Crystal record: VAl3O6 (R3)

The starting structure is that of Al2O3 (R-3c), with 1/4 of the Al replaced by V in one ordered arrangement.

How was it computed?
Quantum ESPRESSO relaxed the cell in PBEsol, with GBRV 1.5 ultrasoft PBEsol pseudopotentials, cutoffs of 40 Ry for the orbitals and 320 Ry for the density, and Gaussian smearing of 0.1 eV. A copy was also relaxed with the machine-learned potential MACE-MPA-0.

Computing times, on virtual CPUs of a shared server
Method | k-points | One run
PBEsol (Quantum ESPRESSO) | 8×8×8 | 2.3 min on 6 CPUs
MACE-MPA-0 | n/a | 1.3 s on 1 CPU
One run is the wall time to compute the 10-atom cell from scratch, at fixed geometry with those k-points, plus any analysis of its bands, orbitals and charges, which differs between methods.

PBEsol often misses the gap of magnetic compounds like this one. Bulk VAl3O6 was computed with parallel spins. At its relaxed geometry under PBEsol, one antiparallel start ends within 15 meV per magnetic atom, so the true order is left open.

Where are the atoms?
The crystal is trigonal (R3). Its primitive cell in POSCAR format:
VAl3O6
1.0
2.4243 1.3997 4.396
-2.4243 1.3997 4.396
0 -2.7993 4.396
O Al V
6 3 1
Direct
0.248 0.9418 0.5654
0.458 0.7325 0.0556
0.5654 0.248 0.9418
0.9418 0.5654 0.248
0.0556 0.458 0.7325
0.7325 0.0556 0.458
0.3513 0.3513 0.3513
0.8516 0.8516 0.8516
0.6484 0.6484 0.6484
0.1476 0.1476 0.1476

Al has 6 O at 1.85 to 2.00 Å; V has 6 O at 1.96 to 2.04 Å.

What is known of its stability?
At 0 K, MACE-MPA-0 finds no imaginary vibration in a supercell of 80 atoms.

What does the calculation predict?
Formation energy (eV/atom): PBEsol gives −2.845
Spin moment per atom (μB): PBEsol gives 0.20
Volume per atom (Å³): PBEsol gives 8.95, MACE-MPA-0 gives 9.21
Bulk modulus (GPa): MACE-MPA-0 gives 219

It has no band gap in PBEsol.